Relaxed structures: NaCl

In NaCl, a fraction x of the Na atoms was replaced by Li. Every composition used one cell of 8 atoms with 4 of these sites, and the atoms and the lattice relaxed.

NaCl (Fm-3m), relaxed in PBE+D3(BJ) (CP2K):
{"group": "Fm-3m", "cell": {"a": 5.582}, "sites": [["Cl", "4b", 0, 0, 0.5], ["Na", "4a", 0, 0, 0]]}

Na3LiCl4 (Pm-3m), unstable to distortion according to a learned potential, relaxed in r2SCAN (VASP):
{"group": "Pm-3m", "cell": {"a": 5.491}, "sites": [["Cl", "1b", 0.5, 0.5, 0.5], ["Cl", "3d", 0, 0, 0.5], ["Li", "1a", 0, 0, 0], ["Na", "3c", 0, 0.5, 0.5]]}

Na3LiCl4 (Pm-3m), unstable to distortion according to a learned potential, relaxed in PBEsol (GPAW):
{"group": "Pm-3m", "cell": {"a": 5.485}, "sites": [["Cl", "1b", 0.5, 0.5, 0.5], ["Cl", "3d", 0, 0, 0.5], ["Li", "1a", 0, 0, 0], ["Na", "3c", 0, 0.5, 0.5]]}

Na3LiCl4 (Pm-3m), unstable to distortion according to a learned potential, relaxed in optB88-vdW (VASP):
{"group": "Pm-3m", "cell": {"a": 5.496}, "sites": [["Cl", "1b", 0.5, 0.5, 0.5], ["Cl", "3d", 0, 0, 0.5], ["Li", "1a", 0, 0, 0], ["Na", "3c", 0, 0.5, 0.5]]}

Na3LiCl4 (Pm-3m), unstable to distortion according to a learned potential, relaxed in PBE+D3(BJ) (CP2K):
{"group": "Pm-3m", "cell": {"a": 5.472}, "sites": [["Cl", "1b", 0.5, 0.5, 0.5], ["Cl", "3d", 0, 0, 0.5], ["Li", "1a", 0, 0, 0], ["Na", "3c", 0, 0.5, 0.5]]}

NaLiCl2 (P4/mmm), relaxed in r2SCAN (VASP):
{"group": "P4/mmm", "cell": {"a": 3.809, "c": 5.383}, "sites": [["Cl", "1b", 0, 0, 0.5], ["Cl", "1c", 0.5, 0.5, 0], ["Li", "1a", 0, 0, 0], ["Na", "1d", 0.5, 0.5, 0.5]]}

NaLiCl2 (P4/mmm), relaxed in optB88-vdW (VASP):
{"group": "P4/mmm", "cell": {"a": 3.81, "c": 5.385}, "sites": [["Cl", "1b", 0, 0, 0.5], ["Cl", "1c", 0.5, 0.5, 0], ["Li", "1a", 0, 0, 0], ["Na", "1d", 0.5, 0.5, 0.5]]}

NaLiCl2 (P4/mmm), relaxed in PBE+D3(BJ) (CP2K):
{"group": "P4/mmm", "cell": {"a": 3.784, "c": 5.345}, "sites": [["Cl", "1b", 0, 0, 0.5], ["Cl", "1c", 0.5, 0.5, 0], ["Li", "1a", 0, 0, 0], ["Na", "1d", 0.5, 0.5, 0.5]]}

NaLi3Cl4 (Pm-3m), relaxed in r2SCAN (VASP):
{"group": "Pm-3m", "cell": {"a": 5.248}, "sites": [["Cl", "1a", 0, 0, 0], ["Cl", "3c", 0, 0.5, 0.5], ["Li", "3d", 0, 0, 0.5], ["Na", "1b", 0.5, 0.5, 0.5]]}

NaLi3Cl4 (Pm-3m), relaxed in optB88-vdW (VASP):
{"group": "Pm-3m", "cell": {"a": 5.259}, "sites": [["Cl", "1a", 0, 0, 0], ["Cl", "3c", 0, 0.5, 0.5], ["Li", "3d", 0, 0, 0.5], ["Na", "1b", 0.5, 0.5, 0.5]]}

NaLi3Cl4 (Pm-3m), relaxed in PBE+D3(BJ) (CP2K):
{"group": "Pm-3m", "cell": {"a": 5.206}, "sites": [["Cl", "1a", 0, 0, 0], ["Cl", "3c", 0, 0.5, 0.5], ["Li", "3d", 0, 0, 0.5], ["Na", "1b", 0.5, 0.5, 0.5]]}

LiCl (Fm-3m), relaxed in optB88-vdW (VASP):
{"group": "Fm-3m", "cell": {"a": 5.105}, "sites": [["Cl", "4b", 0, 0, 0.5], ["Li", "4a", 0, 0, 0]]}
